Na2AgBi (Cmcm)

Na2AgBi was derived from Na2AgSb (Cmcm) by replacing Sb by Bi.

Structure relaxed by r2SCAN in our DFT code. Relaxed separately: PBEsol (our DFT code).

Computing times, on virtual CPUs of a shared AMD EPYC server
Method | k-points | One run
r2SCAN (our DFT code) | 4×4×4 | 32 s on 1 CPU
PBEsol (our DFT code) | 4×4×4 | 20 s on 1 CPU
mBJ (VASP) | 4×4×4 | not given
TASK (VASP) | 4×4×4 | not given
HSE06 (our DFT code) | 2×2×2 | 30 s on 1 CPU
DSH (VASP) | 2×2×2 | not given
G0W0@r2SCAN (VASP) | 2×2×2 | not given
evGW0@r2SCAN (VASP) | 2×2×2 | not given
One run is the wall time to compute the 8-atom cell from scratch, at fixed geometry with those k-points, plus any analysis of its bands, orbitals and charges, which differs between methods. One run of DSH (VASP) leaves out the run for its permittivity.

Spin-orbit coupling is left out of the properties listed below, though the crystal holds Bi. For the thermal conductivity, force constants were fitted to randomly displaced supercells, with k-meshes of their own, for the phonons' Boltzmann equation with three-phonon, four-phonon and isotope scattering. The crystal is perfect, ordered and at its 0 K volume, and conduction and scattering by electrons are left out. With r2SCAN or PBEsol, half of about 90 measured crystals came within a fifth and nine in ten within a factor of 2, not counting the softest and most anharmonic, for which no value is given. Heat that tunnels between modes is added, by Wigner's formula. A learned potential lacks long-range dipole forces, and is typically 10 to 25% from DFT.

data_Na2AgBi
_symmetry_space_group_name_H-M 'Cmcm'
_symmetry_Int_Tables_number 63
_cell_length_a 9.388
_cell_length_b 8.057
_cell_length_c 5.801
_cell_angle_alpha 90
_cell_angle_beta 90
_cell_angle_gamma 90
loop_
_atom_site_label
_atom_site_fract_x
_atom_site_fract_y
_atom_site_fract_z
Na1 0.1796 0.3463 0.25
Ag1 0 0 0
Bi1 0 0.7029 0.25

Property | r2SCAN | PBEsol
Band gap (eV) | 0.72 | 0.38
Formation energy (eV/atom) | −0.360 | −0.265
Volume per atom (Å³) | 27.42 | 26.80
Mean lattice thermal conductivity at 300 K (W/(m K)) | 1.07 | 0.95

In r2SCAN the gap is indirect; the valence edge is mainly Bi p. The self-consistent evGW0@r2SCAN in the program VASP gives a band gap of 0.68 eV. TASK in the program VASP disagrees on the band gap, giving 1.44 eV. mBJ in the program VASP disagrees on the band gap, giving 1.18 eV.

At 0 K, r2SCAN finds no imaginary vibration at the zone centre.